Relaxed structures: SnGeO4

In SnGeO4, every Sn atom was replaced by Si, Ti, Zr or Hf. Each began in the structure of SnGeO4, and the atoms and the lattice relaxed within its symmetry.

SnGeO4 (P21/c), relaxed in PBEsol (CP2K):
{"group": "P2_1/c", "cell": {"a": 5.526, "b": 4.691, "c": 5.545, "beta": 111.59}, "sites": [["Ge", "2d", 0.5, 0, 0.5], ["O", "4e", 0.1639, 0.6651, 0.871], ["O", "4e", 0.3627, 0.2068, 0.1721], ["Sn", "2a", 0, 0, 0]]}

SiGeO4 (P21/c), relaxed in PBE (VASP):
{"group": "P2_1/c", "cell": {"a": 5.169, "b": 4.368, "c": 5.168, "beta": 114.26}, "sites": [["Ge", "2d", 0.5, 0, 0.5], ["O", "4e", 0.1415, 0.7017, 0.8336], ["O", "4e", 0.3358, 0.1807, 0.1392], ["Si", "2a", 0, 0, 0]]}

SiGeO4 (P21/c), relaxed in PBEsol (CP2K):
{"group": "P2_1/c", "cell": {"a": 5.145, "b": 4.355, "c": 5.143, "beta": 113.63}, "sites": [["Ge", "2d", 0.5, 0, 0.5], ["O", "4e", 0.1392, 0.7011, 0.8337], ["O", "4e", 0.3367, 0.1766, 0.1367], ["Si", "2a", 0, 0, 0]]}

TiGeO4 (P21/c), relaxed in PBE (VASP):
{"group": "P2_1/c", "cell": {"a": 5.44, "b": 4.548, "c": 5.418, "beta": 113.66}, "sites": [["Ge", "2d", 0.5, 0, 0.5], ["O", "4e", 0.1593, 0.687, 0.8531], ["O", "4e", 0.3513, 0.2013, 0.1557], ["Ti", "2a", 0, 0, 0]]}

TiGeO4 (P21/c), relaxed in PBEsol (CP2K):
{"group": "P2_1/c", "cell": {"a": 5.42, "b": 4.52, "c": 5.396, "beta": 113.45}, "sites": [["Ge", "2d", 0.5, 0, 0.5], ["O", "4e", 0.1576, 0.6891, 0.8509], ["O", "4e", 0.3495, 0.2004, 0.1542], ["Ti", "2a", 0, 0, 0]]}

ZrGeO4 (P21/c), relaxed in PBE (VASP):
{"group": "P2_1/c", "cell": {"a": 5.583, "b": 4.708, "c": 5.564, "beta": 111.34}, "sites": [["Ge", "2d", 0.5, 0, 0.5], ["O", "4e", 0.1713, 0.6695, 0.8715], ["O", "4e", 0.361, 0.2127, 0.1708], ["Zr", "2a", 0, 0, 0]]}

ZrGeO4 (P21/c), relaxed in PBEsol (CP2K):
{"group": "P2_1/c", "cell": {"a": 5.562, "b": 4.686, "c": 5.54, "beta": 110.76}, "sites": [["Ge", "2d", 0.5, 0, 0.5], ["O", "4e", 0.1691, 0.6677, 0.8712], ["O", "4e", 0.3601, 0.212, 0.1704], ["Zr", "2a", 0, 0, 0]]}

HfGeO4 (P21/c), relaxed in PBEsol (CP2K):
{"group": "P2_1/c", "cell": {"a": 5.534, "b": 4.644, "c": 5.518, "beta": 111.67}, "sites": [["Ge", "2d", 0.5, 0, 0.5], ["Hf", "2a", 0, 0, 0], ["O", "4e", 0.1667, 0.6748, 0.8662], ["O", "4e", 0.3568, 0.2109, 0.1667]]}

TiGeO4 (P21/c), held on the lattice of SnGeO4, relaxed in PBE (VASP):
{"group": "P2_1/c", "cell": {"a": 5.54, "b": 4.694, "c": 5.556, "beta": 112.45}, "sites": [["Ge", "2d", 0.5, 0, 0.5], ["O", "4e", 0.1593, 0.6828, 0.8501], ["O", "4e", 0.3496, 0.197, 0.1548], ["Ti", "2a", 0, 0, 0]]}

TiGeO4 (P21/c), held on the lattice of SnGeO4, relaxed in PBEsol (CP2K):
{"group": "P2_1/c", "cell": {"a": 5.529, "b": 4.686, "c": 5.549, "beta": 111.62}, "sites": [["Ge", "2d", 0.5, 0, 0.5], ["O", "4e", 0.1566, 0.6842, 0.8474], ["O", "4e", 0.3479, 0.1953, 0.1526], ["Ti", "2a", 0, 0, 0]]}
